Relaxed structures: Zr2PtGe

Films of Zr2PtGe with (010) faces were cut to different thicknesses. Each has the bulk's composition, and bare surfaces. Indices refer to the conventional cell of the ordered crystal (P21/m). The in-plane lattice was held at the bulk's, and all atoms relaxed.

Zr2PtGe (P21/m), relaxed in r2SCAN+SOC:
{"group": "P2_1/m", "cell": {"a": 5.467, "b": 3.901, "c": 7.737, "beta": 109.93}, "sites": [["Ge", "2e", 0.3773, 0.25, 0.7026], ["Pt", "2e", 0.1318, 0.75, 0.7992], ["Zr", "2e", 0.2011, 0.75, 0.4223], ["Zr", "2e", 0.2758, 0.25, 0.068]]}

The (010) surface of Zr2PtGe (P21/m), 3.9 Å film, relaxed in r2SCAN:
8
Lattice="7.7393 0.0593 0 -1.9148 5.1285 0 0 0 14.9555" pbc="T T F"
Ge 4.635 2.026 6.276
Zr 2.801 4.138 6.583
Zr 0.046 1.576 6.732
Pt -0.117 4.599 6.717
Pt 5.942 0.588 8.238
Zr 5.779 3.612 8.223
Zr 3.024 1.05 8.372
Ge 1.19 3.162 8.68

The (010) surface of Zr2PtGe (P21/m), 3.9 Å film, relaxed in PBEsol:
8
Lattice="7.5975 -0.0001 0 -1.9187 5.0895 0 0 0 14.9555" pbc="T T F"
Ge 4.615 1.879 6.279
Zr 2.78 4.045 6.649
Pt -0.166 4.55 6.633
Zr -0.005 1.555 6.72
Zr 5.684 3.535 8.235
Pt 5.845 0.54 8.323
Zr 2.899 1.045 8.306
Ge 1.064 3.21 8.677

The (010) surface of Zr2PtGe (P21/m), 3.9 Å film, relaxed in r2SCAN+SOC:
8
Lattice="7.7369 0.068 0 -1.9083 5.1226 0 0 0 14.9555" pbc="T T F"
Ge 4.637 2.029 6.279
Zr 2.798 4.138 6.576
Zr 0.052 1.565 6.728
Pt -0.098 4.583 6.733
Pt 5.927 0.607 8.223
Zr 5.776 3.626 8.227
Zr 3.031 1.052 8.379
Ge 1.192 3.162 8.677

The (010) surface of Zr2PtGe (P21/m), 5.9 Å film, relaxed in r2SCAN:
12
Lattice="7.7393 0.0593 0 -1.9148 5.1285 0 0 0 16.911" pbc="T T F"
Ge 4.759 1.876 6.351
Zr -0.027 1.567 6.635
Pt -0.216 4.546 6.638
Zr 2.958 4.081 6.727
Pt 5.973 0.743 8.456
Zr 2.944 0.978 8.456
Ge 1.192 3.116 8.456
Zr 5.81 3.728 8.456
Zr 2.958 4.081 10.184
Zr -0.027 1.567 10.276
Pt -0.216 4.546 10.273
Ge 4.759 1.876 10.56

The (010) surface of Zr2PtGe (P21/m), 5.9 Å film, relaxed in PBEsol:
12
Lattice="7.5975 -0.0001 0 -1.9187 5.0895 0 0 0 16.911" pbc="T T F"
Ge 4.651 1.841 6.35
Zr -0.002 1.508 6.618
Pt -0.218 4.458 6.621
Zr 2.853 4.036 6.734
Pt 5.858 0.736 8.456
Zr 2.858 0.979 8.456
Ge 1.113 3.086 8.456
Zr 5.659 3.641 8.456
Zr 2.853 4.036 10.177
Zr -0.002 1.508 10.293
Pt -0.218 4.458 10.29
Ge 4.651 1.841 10.561

The (010) surface of Zr2PtGe (P21/m), 5.9 Å film, relaxed in r2SCAN+SOC:
12
Lattice="7.7369 0.068 0 -1.9083 5.1226 0 0 0 16.911" pbc="T T F"
Ge 4.758 1.889 6.355
Zr -0.016 1.545 6.635
Pt -0.189 4.525 6.641
Zr 2.946 4.096 6.723
Pt 5.966 0.751 8.456
Zr 2.933 0.997 8.456
Ge 1.183 3.12 8.456
Zr 5.815 3.737 8.456
Zr 2.946 4.096 10.188
Zr -0.016 1.545 10.276
Pt -0.189 4.525 10.27
Ge 4.758 1.889 10.556

The (010) surface of Zr2PtGe (P21/m), 7.8 Å film, relaxed in r2SCAN+SOC:
16
Lattice="7.7369 0.068 0 -1.9083 5.1226 0 0 0 18.8665" pbc="T T F"
Ge 4.716 1.933 6.358
Pt -0.14 4.578 6.632
Zr -0.014 1.604 6.656
Zr 2.878 4.086 6.757
Pt 5.945 0.741 8.351
Zr 5.832 3.775 8.421
Zr 2.888 1.058 8.473
Ge 1.107 3.174 8.567
Ge 4.722 2.016 10.3
Zr -0.004 1.416 10.446
Zr 2.941 4.132 10.394
Pt -0.117 4.45 10.515
Zr 2.951 1.105 12.109
Pt 5.968 0.613 12.235
Zr 5.843 3.587 12.21
Ge 1.112 3.257 12.509
